Relaxed structures: Sr3GeO

In Sr3GeO, one O atom in 8 was replaced by S, Cl or Se. All runs used one cell of 40 atoms, in which the atoms and the lattice relaxed.

Sr3GeO (Pnma), relaxed in r2SCAN+D3(BJ)-ATM:
{"group": "Pnma", "cell": {"a": 7.12, "b": 10.064, "c": 7.103}, "sites": [["Ge", "4c", 0.0234, 0.75, 0.5052], ["O", "4a", 0, 0, 0], ["Sr", "4c", 0.0089, 0.25, 0.9404], ["Sr", "8d", 0.2204, 0.031, 0.28]]}

S substituting for O in Sr3GeO (Pnma), 1 in 8, relaxed in r2SCAN:
40
Lattice="-7.2945 0.0025 7.1879 7.2986 -0.0057 7.1919 -0.0057 10.2286 -0.0023" pbc="T T T"
O 0 0 0
S -0.003 5.114 -0.001
Sr 0.154 7.845 0.631
Sr -1.606 0.433 2.054
Sr -1.618 4.638 2.249
O -3.647 0.001 3.594
O 3.649 -0.003 3.596
Ge 0.295 2.506 3.599
O -3.65 5.116 3.593
O 3.646 5.111 3.595
Ge -0.263 7.693 3.742
Sr -3.854 2.533 4.087
Sr 3.603 2.522 4.116
Sr 1.489 5.436 5.098
Sr 1.57 9.9 5.155
Sr 5.018 5.565 5.602
Sr 5.196 9.78 5.623
Sr -2.053 9.934 5.633
Sr -2.116 5.438 5.72
Sr -0.065 2.543 6.782
Ge -3.865 7.712 7.117
Ge 3.328 7.707 7.141
O 0.002 -0.002 7.19
Ge -3.33 2.519 7.236
O -0.001 5.113 7.189
Ge 3.864 2.513 7.261
Sr 0.063 7.682 7.596
Sr 2.051 0.291 8.745
Sr 2.115 4.787 8.658
Sr -5.197 0.445 8.754
Sr -5.019 4.661 8.776
Sr -1.571 0.325 9.222
Sr -1.49 4.79 9.28
Sr -3.604 7.703 10.261
Sr 3.852 7.692 10.291
Ge 0.261 2.533 10.635
Ge -0.297 7.719 10.778
Sr 1.616 5.588 12.128
Sr 1.604 9.792 12.323
Sr -0.156 2.38 13.746

S substituting for O in Sr3GeO (Pnma), 1 in 8, relaxed in PBEsol:
40
Lattice="-7.2289 0.0033 7.1127 7.232 -0.0078 7.1157 -0.0078 10.138 -0.0032" pbc="T T T"
O 0 0 0
S -0.004 5.069 -0.002
Sr 0.148 7.775 0.629
Sr -1.593 0.431 2.03
Sr -1.604 4.593 2.226
O -3.614 0.002 3.556
O 3.616 -0.004 3.558
Ge 0.3 2.481 3.555
O -3.618 5.071 3.555
O 3.612 5.065 3.556
Ge -0.269 7.619 3.714
Sr -3.821 2.512 4.044
Sr 3.574 2.5 4.072
Sr 1.474 5.383 5.041
Sr 1.555 9.813 5.097
Sr 4.97 5.515 5.545
Sr 5.148 9.689 5.564
Sr -2.037 9.846 5.572
Sr -2.1 5.389 5.66
Sr -0.065 2.521 6.71
Ge -3.839 7.643 7.035
O 0.002 -0.002 7.114
O -0.002 5.067 7.113
Ge 3.29 7.64 7.061
Ge -3.295 2.494 7.164
Ge 3.835 2.491 7.19
Sr 0.06 7.612 7.515
Sr 2.095 4.744 8.565
Sr 2.032 0.287 8.653
Sr -5.153 0.444 8.661
Sr -4.975 4.618 8.68
Sr -1.559 0.32 9.128
Sr -1.479 4.751 9.184
Sr -3.579 7.634 10.153
Sr 3.816 7.621 10.181
Ge 0.264 2.514 10.511
Ge -0.305 7.652 10.67
Sr 1.599 5.541 11.999
Sr 1.589 9.703 12.195
Sr -0.153 2.359 13.597

S substituting for O in Sr3GeO (Pnma), 1 in 8, relaxed in r2SCAN+D3(BJ)-ATM:
40
Lattice="-7.2549 0.004 7.1633 7.2581 -0.0083 7.1665 -0.0087 10.1874 -0.003" pbc="T T T"
O 0 0 0
S -0.004 5.094 -0.002
Sr 0.145 7.813 0.629
Sr -1.603 0.429 2.039
Sr -1.61 4.622 2.241
O -3.627 0.002 3.582
O 3.629 -0.004 3.583
Ge 0.284 2.494 3.59
O -3.632 5.096 3.58
O 3.625 5.09 3.582
Ge -0.255 7.658 3.729
Sr -3.829 2.525 4.07
Sr 3.591 2.512 4.096
Sr 1.483 5.405 5.082
Sr 1.565 9.866 5.141
Sr 4.991 5.54 5.58
Sr 5.171 9.74 5.599
Sr -2.039 9.897 5.606
Sr -2.106 5.413 5.697
Sr -0.062 2.533 6.763
Ge -3.839 7.682 7.098
Ge 3.318 7.676 7.12
O 0.002 -0.002 7.165
Ge -3.324 2.507 7.207
Ge 3.833 2.502 7.229
O -0.003 5.092 7.163
Sr 0.057 7.65 7.563
Sr 2.101 4.77 8.63
Sr 2.034 0.286 8.721
Sr -5.176 0.443 8.728
Sr -4.997 4.643 8.747
Sr -1.57 0.317 9.186
Sr -1.488 4.778 9.245
Sr -3.597 7.671 10.231
Sr 3.823 7.658 10.257
Ge 0.25 2.525 10.597
Ge -0.289 7.689 10.737
Sr 1.604 5.561 12.086
Sr 1.598 9.754 12.287
Sr -0.151 2.37 13.697

Cl substituting for O in Sr3GeO (Pnma), 1 in 8, relaxed in r2SCAN:
40
Lattice="-7.3009 0.0098 7.1863 7.3021 -0.011 7.1877 -0.0146 10.2195 -0.0009" pbc="T T T"
O 0 0 0
Cl -0.007 5.11 0
Sr 0.13 7.888 0.605
Sr -1.612 0.447 2.07
Sr -1.672 4.653 2.27
O -3.65 0.005 3.593
O 3.651 -0.005 3.594
Ge 0.304 2.547 3.555
O -3.658 5.115 3.593
O 3.644 5.104 3.593
Ge -0.26 7.674 3.705
Sr -3.861 2.521 4.106
Sr 3.638 2.512 4.121
Sr 1.474 5.427 5.109
Sr 1.551 9.89 5.147
Sr 5.002 5.552 5.541
Sr 5.184 9.759 5.605
Sr -2.079 9.894 5.647
Sr -2.118 5.445 5.726
Sr -0.095 2.546 6.75
Ge -3.933 7.672 7.099
Ge 3.341 7.679 7.123
O 0.001 -0.001 7.187
Ge -3.354 2.539 7.25
O -0.007 5.109 7.187
Ge 3.919 2.547 7.274
Sr 0.082 7.672 7.623
Sr 2.105 4.774 8.647
Sr 2.066 0.324 8.726
Sr -5.197 0.459 8.768
Sr -5.016 4.667 8.832
Sr -1.564 0.329 9.226
Sr -1.488 4.791 9.264
Sr -3.651 7.706 10.252
Sr 3.847 7.697 10.267
Ge 0.247 2.544 10.668
Ge -0.317 7.671 10.818
Sr 1.659 5.565 12.103
Sr 1.598 9.771 12.304
Sr -0.143 2.33 13.768

Cl substituting for O in Sr3GeO (Pnma), 1 in 8, relaxed in PBEsol:
40
Lattice="-7.2443 0.0035 7.1105 7.246 -0.0086 7.1123 -0.0085 10.1496 -0.0037" pbc="T T T"
O 0 0 0
Cl -0.004 5.075 -0.002
Sr 0.13 7.834 0.598
Sr -1.595 0.447 2.053
Sr -1.656 4.617 2.247
Ge 0.311 2.529 3.509
O -3.622 0.002 3.555
O 3.623 -0.004 3.556
O -3.626 5.077 3.553
O 3.619 5.07 3.554
Ge -0.26 7.617 3.671
Sr -3.83 2.5 4.068
Sr 3.611 2.493 4.08
Sr 1.462 5.388 5.047
Sr 1.54 9.818 5.083
Sr 4.963 5.513 5.49
Sr 5.145 9.691 5.55
Sr -2.063 9.818 5.589
Sr -2.101 5.405 5.671
Sr -0.094 2.525 6.673
Ge -3.905 7.616 7.014
Ge 3.312 7.626 7.04
O 0.001 -0.003 7.111
O -0.003 5.072 7.11
Ge -3.319 2.518 7.18
Ge 3.898 2.529 7.205
Sr 0.087 7.62 7.546
Sr 2.094 4.739 8.549
Sr 2.056 0.327 8.63
Sr -5.152 0.453 8.669
Sr -4.97 4.632 8.729
Sr -1.547 0.327 9.136
Sr -1.468 4.757 9.172
Sr -3.618 7.651 10.139
Sr 3.823 7.644 10.151
Ge 0.254 2.528 10.548
Ge -0.318 7.615 10.71
Sr 1.649 5.527 11.972
Sr 1.588 9.697 12.167
Sr -0.137 2.31 13.622

Cl substituting for O in Sr3GeO (Pnma), 1 in 8, relaxed in r2SCAN+D3(BJ)-ATM:
40
Lattice="-7.254 0.01 7.1583 7.2568 -0.0129 7.1612 -0.0161 10.1793 -0.0021" pbc="T T T"
O 0 0 0
Cl -0.008 5.09 -0.001
Sr 0.118 7.853 0.6
Sr -1.607 0.442 2.054
Sr -1.664 4.639 2.255
Ge 0.288 2.535 3.547
O -3.627 0.005 3.579
O 3.628 -0.006 3.581
O -3.635 5.095 3.578
O 3.62 5.083 3.58
Ge -0.245 7.639 3.69
Sr -3.831 2.514 4.083
Sr 3.627 2.503 4.098
Sr 1.473 5.395 5.094
Sr 1.548 9.858 5.131
Sr 4.979 5.527 5.517
Sr 5.158 9.723 5.58
Sr -2.061 9.862 5.617
Sr -2.1 5.415 5.697
Sr -0.088 2.536 6.734
Ge -3.896 7.641 7.075
Ge 3.334 7.648 7.101
O 0.001 -0.001 7.16
Ge -3.347 2.528 7.216
Ge 3.883 2.535 7.242
O -0.007 5.088 7.159
Sr 0.075 7.641 7.584
Sr 2.087 4.761 8.62
Sr 2.047 0.315 8.7
Sr -5.171 0.453 8.737
Sr -4.992 4.649 8.8
Sr -1.561 0.318 9.186
Sr -1.486 4.781 9.224
Sr -3.641 7.673 10.219
Sr 3.818 7.663 10.234
Ge 0.232 2.537 10.628
Ge -0.301 7.642 10.77
Sr 1.651 5.538 12.063
Sr 1.594 9.735 12.264
Sr -0.132 2.323 13.718

Se substituting for O in Sr3GeO (Pnma), 1 in 8, relaxed in r2SCAN:
40
Lattice="-7.334 0.0002 7.2046 7.3412 -0.0047 7.2118 -0.0033 10.2602 -0.0032" pbc="T T T"
O 0 0 0
Se -0.002 5.13 -0.002
Sr 0.185 7.916 0.689
Sr -1.615 0.46 2.07
Sr -1.63 4.612 2.315
O -3.667 0 3.602
O 3.671 -0.002 3.606
Ge 0.324 2.501 3.621
O -3.669 5.13 3.601
O 3.669 5.128 3.604
Ge -0.288 7.718 3.784
Sr -3.9 2.533 4.118
Sr 3.62 2.52 4.148
Sr 1.472 5.455 5.097
Sr 1.571 9.925 5.162
Sr 4.991 5.611 5.61
Sr 5.21 9.78 5.645
Sr -2.063 9.964 5.653
Sr -2.141 5.467 5.759
Sr -0.066 2.547 6.8
Ge -3.897 7.748 7.133
O 0.004 -0.002 7.208
O 0.002 5.128 7.207
Ge 3.318 7.737 7.156
Ge -3.314 2.518 7.257
Ge 3.9 2.508 7.281
Sr 0.07 7.709 7.613
Sr 2.145 4.789 8.654
Sr 2.067 0.292 8.76
Sr -5.207 0.476 8.768
Sr -4.988 4.645 8.803
Sr -1.567 0.331 9.251
Sr -1.469 4.801 9.316
Sr -3.616 7.736 10.265
Sr 3.904 7.723 10.295
Ge 0.292 2.538 10.629
Ge -0.32 7.755 10.792
Sr 1.634 5.643 12.098
Sr 1.618 9.796 12.343
Sr -0.181 2.34 13.725

Se substituting for O in Sr3GeO (Pnma), 1 in 8, relaxed in PBEsol:
40
Lattice="-7.2672 0.0024 7.1262 7.276 -0.0068 7.135 -0.0064 10.1695 -0.0031" pbc="T T T"
O 0 0 0
Se -0.003 5.085 -0.002
Sr 0.178 7.845 0.686
Sr -1.602 0.459 2.045
Sr -1.618 4.564 2.29
O -3.634 0.001 3.563
O 3.638 -0.003 3.568
Ge 0.331 2.478 3.576
O -3.637 5.086 3.562
O 3.635 5.081 3.566
Ge -0.289 7.649 3.754
Sr -3.872 2.513 4.071
Sr 3.594 2.497 4.105
Sr 1.458 5.403 5.039
Sr 1.558 9.838 5.105
Sr 4.943 5.562 5.555
Sr 5.165 9.69 5.584
Sr -2.047 9.881 5.591
Sr -2.122 5.412 5.697
Sr -0.06 2.525 6.73
Ge -3.868 7.676 7.044
O 0.004 -0.002 7.131
O 0.001 5.083 7.129
Ge 3.276 7.672 7.075
Ge -3.273 2.493 7.183
Ge 3.87 2.489 7.214
Sr 0.062 7.64 7.529
Sr 2.124 4.753 8.561
Sr 2.049 0.284 8.667
Sr -5.163 0.475 8.674
Sr -4.941 4.603 8.703
Sr -1.555 0.327 9.153
Sr -1.456 4.763 9.219
Sr -3.591 7.668 10.153
Sr 3.875 7.652 10.187
Ge 0.291 2.516 10.504
Ge -0.329 7.687 10.682
Sr 1.62 5.601 11.968
Sr 1.604 9.706 12.213
Sr -0.176 2.32 13.572

Se substituting for O in Sr3GeO (Pnma), 1 in 8, relaxed in r2SCAN+D3(BJ)-ATM:
40
Lattice="-7.2949 0.0029 7.1761 7.3033 -0.0084 7.1844 -0.0078 10.2194 -0.0039" pbc="T T T"
O 0 0 0
Se -0.004 5.11 -0.002
Sr 0.177 7.882 0.686
Sr -1.612 0.456 2.054
Sr -1.623 4.593 2.305
O -3.647 0.001 3.588
O 3.652 -0.004 3.592
Ge 0.316 2.489 3.61
O -3.651 5.111 3.586
O 3.648 5.105 3.59
Ge -0.278 7.686 3.768
Sr -3.881 2.526 4.096
Sr 3.61 2.51 4.127
Sr 1.467 5.425 5.077
Sr 1.567 9.891 5.147
Sr 4.965 5.588 5.589
Sr 5.188 9.741 5.618
Sr -2.05 9.933 5.623
Sr -2.13 5.436 5.733
Sr -0.059 2.537 6.782
Ge -3.869 7.717 7.104
Ge 3.304 7.708 7.132
O 0.004 -0.003 7.18
Ge -3.303 2.506 7.224
O 0 5.107 7.178
Ge 3.869 2.496 7.252
Sr 0.059 7.677 7.575
Sr 2.131 4.777 8.623
Sr 2.05 0.281 8.733
Sr -5.187 0.473 8.739
Sr -4.965 4.626 8.767
Sr -1.567 0.323 9.209
Sr -1.466 4.789 9.279
Sr -3.61 7.704 10.229
Sr 3.882 7.688 10.261
Ge 0.278 2.528 10.589
Ge -0.315 7.725 10.747
Sr 1.623 5.621 12.052
Sr 1.613 9.758 12.303
Sr -0.177 2.332 13.671
